Relaxed structures: TaNbN

Films of TaNbN with (11-20) faces were cut to different thicknesses. Each has the bulk's composition, and bare surfaces. The in-plane lattice was held at the bulk's, and all atoms relaxed.

The (11-20) surface of TaNbN (P3m1), 4.6 Å film, relaxed in PBEsol (VASP):
9
Lattice="4.8104 0 0 0 5.3636 0 0 0 16.0951" pbc="T T F"
N 4.788 2.692 6.553
Nb 1.139 1.018 6.672
Ta 3.665 4.348 6.671
Ta 3.543 1.763 8.048
Nb 1.317 3.588 8.048
N 0.008 5.35 8.048
Nb 1.139 1.018 9.423
Ta 3.665 4.348 9.424
N 4.788 2.692 9.542

The (11-20) surface of TaNbN (P3m1), 6.2 Å film, relaxed in PBEsol (VASP):
12
Lattice="4.8104 0 0 0 5.3636 0 0 0 17.6426" pbc="T T F"
N 4.788 2.708 6.517
Nb 1.177 1.029 6.648
Ta 3.621 4.344 6.673
Ta 3.588 1.732 7.982
Nb 1.259 3.612 8.014
N 4.809 5.348 8.044
Nb 1.259 0.93 9.628
N 4.809 2.666 9.599
Ta 3.588 4.414 9.661
Ta 3.621 1.662 10.969
Nb 1.177 3.711 10.995
N 4.788 0.026 11.125

The (11-20) surface of TaNbN (P3m1), 7.7 Å film, relaxed in PBEsol (VASP):
15
Lattice="4.8104 0 0 0 5.3636 0 0 0 19.1901" pbc="T T F"
N 4.779 2.699 6.504
Nb 1.172 1.05 6.656
Ta 3.62 4.329 6.675
Ta 3.579 1.747 8.011
Nb 1.266 3.602 8.018
N 0.005 5.358 8.02
Nb 1.188 0.903 9.595
N 4.807 2.674 9.595
Ta 3.647 4.445 9.595
Ta 3.579 1.747 11.18
Nb 1.266 3.602 11.172
N 0.005 5.358 11.17
Nb 1.172 1.05 12.534
Ta 3.62 4.329 12.515
N 4.779 2.699 12.686
